Tetragonal SrCaMgAl7 from first principles

This crystal was modelled from Sr2MgGa7 (P-4m2) by making a 2 + 2 superlattice of Sr and Ca (001) planes, then replacing Ga by Al.

Method
VASP relaxed the cell in r2SCAN, with PBE PAW potentials (Mg, Al, Ca_sv, Sr_sv), a 450 eV cutoff, Gaussian smearing of 0.1 eV. A copy was also relaxed with PBEsol (GPAW) and the machine-learned potential PET-OMat-S.

Computing times, on virtual CPUs of a shared Intel Xeon server
Method | k-points | One run
r2SCAN (VASP) | 8×8×2 | not given
PBEsol (GPAW) | 8×8×2 | 4.9 min on 8 CPUs
PET-OMat-S | n/a | under 1 s on 1 CPU
One run is the wall time to compute the 20-atom cell from scratch, at fixed geometry with those k-points, plus any analysis of its bands, orbitals and charges, which differs between methods.

The density of states is a broadened average over interpolated bands, and can be 20% or more from the value at the Fermi level itself.

Structure
The crystal is tetragonal (P-4m2). Its primitive cell in POSCAR format:
SrCaMgAl7
1.0
4.3967 0 0
0 4.3967 0
0 0 22.9391
Mg Al Ca Sr
2 14 2 2
Direct
0 0 0.0022
0 0 0.4978
0.5 0.5 0.0021
0.5 0.5 0.4979
0.5 0.5 0.25
0.5 0.5 0.75
0 0 0.25
0 0 0.75
0 0.5 0.3164
0 0.5 0.8169
0.5 0 0.1836
0.5 0 0.6831
0 0.5 0.4276
0 0.5 0.9311
0.5 0 0.0724
0.5 0 0.5689
0 0.5 0.1298
0.5 0 0.3702
0 0.5 0.6271
0.5 0 0.8729

Stability
At 0 K, PET-OMat-S finds no imaginary vibration in a supercell of 80 atoms.

Properties
Property | Method and value
Formation energy (eV/atom) | r2SCAN gives −0.230, PBEsol gives −0.186, PET-OMat-S gives −0.198
Volume per atom (Å³) | r2SCAN gives 22.17, PBEsol gives 21.88, PET-OMat-S gives 22.43
Bulk modulus (GPa) | PET-OMat-S gives 50
Density of states within 0.4 eV of E_F (states/eV per atom) | r2SCAN gives 0.24, PBEsol gives 0.29

It has no band gap in r2SCAN.